Relaxed structures: ZnSnSb2

A uniaxial stress strained ZnSnSb2 along [001]. Positive strain is tensile. The atoms and the rest of the lattice relaxed, so that the only stress is the imposed one.

ZnSnSb2 (I-42d), relaxed in BLYP+D3 (SIESTA):
{"group": "I-42d", "cell": {"a": 6.384, "c": 12.985}, "sites": [["Sb", "8d", 0.2252, 0.75, 0.125], ["Sn", "4b", 0, 0, 0.5], ["Zn", "4a", 0, 0, 0]]}

ZnSnSb2 (I-42d), -0.8% uniaxial strain along [001], relaxed in PBEsol (VASP):
{"group": "I-42d", "cell": {"a": 6.295, "c": 12.521}, "sites": [["Sb", "8d", 0.2222, 0.75, 0.125], ["Sn", "4b", 0, 0, 0.5], ["Zn", "4a", 0, 0, 0]]}

ZnSnSb2 (I-42d), -0.8% uniaxial strain along [001], relaxed in BLYP+D3 (SIESTA):
{"group": "I-42d", "cell": {"a": 6.401, "c": 12.881}, "sites": [["Sb", "8d", 0.2254, 0.75, 0.125], ["Sn", "4b", 0, 0, 0.5], ["Zn", "4a", 0, 0, 0]]}

ZnSnSb2 (I-42d), +0.8% uniaxial strain along [001], relaxed in PBEsol (VASP):
{"group": "I-42d", "cell": {"a": 6.26, "c": 12.723}, "sites": [["Sb", "8d", 0.2217, 0.75, 0.125], ["Sn", "4b", 0, 0, 0.5], ["Zn", "4a", 0, 0, 0]]}

ZnSnSb2 (I-42d), +0.8% uniaxial strain along [001], relaxed in BLYP+D3 (SIESTA):
{"group": "I-42d", "cell": {"a": 6.368, "c": 13.089}, "sites": [["Sb", "8d", 0.225, 0.75, 0.125], ["Sn", "4b", 0, 0, 0.5], ["Zn", "4a", 0, 0, 0]]}

ZnSnSb2 (I-42d), +1.6% uniaxial strain along [001], relaxed in PBEsol (VASP):
{"group": "I-42d", "cell": {"a": 6.243, "c": 12.824}, "sites": [["Sb", "8d", 0.2215, 0.75, 0.125], ["Sn", "4b", 0, 0, 0.5], ["Zn", "4a", 0, 0, 0]]}

ZnSnSb2 (I-42d), +1.6% uniaxial strain along [001], relaxed in r2SCAN (VASP):
{"group": "I-42d", "cell": {"a": 6.281, "c": 12.877}, "sites": [["Sb", "8d", 0.2235, 0.75, 0.125], ["Sn", "4b", 0, 0, 0.5], ["Zn", "4a", 0, 0, 0]]}

ZnSnSb2 (I-42d), +1.6% uniaxial strain along [001], relaxed in BLYP+D3 (SIESTA):
{"group": "I-42d", "cell": {"a": 6.351, "c": 13.193}, "sites": [["Sb", "8d", 0.2247, 0.75, 0.125], ["Sn", "4b", 0, 0, 0.5], ["Zn", "4a", 0, 0, 0]]}

ZnSnSb2 (I-42d), +1.6% uniaxial strain along [001], other dimensions held, relaxed in PBEsol (VASP):
{"group": "I-42d", "cell": {"a": 6.277, "c": 12.824}, "sites": [["Sb", "8d", 0.222, 0.75, 0.125], ["Sn", "4b", 0, 0, 0.5], ["Zn", "4a", 0, 0, 0]]}

ZnSnSb2 (I-42d), +1.6% uniaxial strain along [001], other dimensions held, relaxed in BLYP+D3 (SIESTA):
{"group": "I-42d", "cell": {"a": 6.384, "c": 13.193}, "sites": [["Sb", "8d", 0.225, 0.75, 0.125], ["Sn", "4b", 0, 0, 0.5], ["Zn", "4a", 0, 0, 0]]}
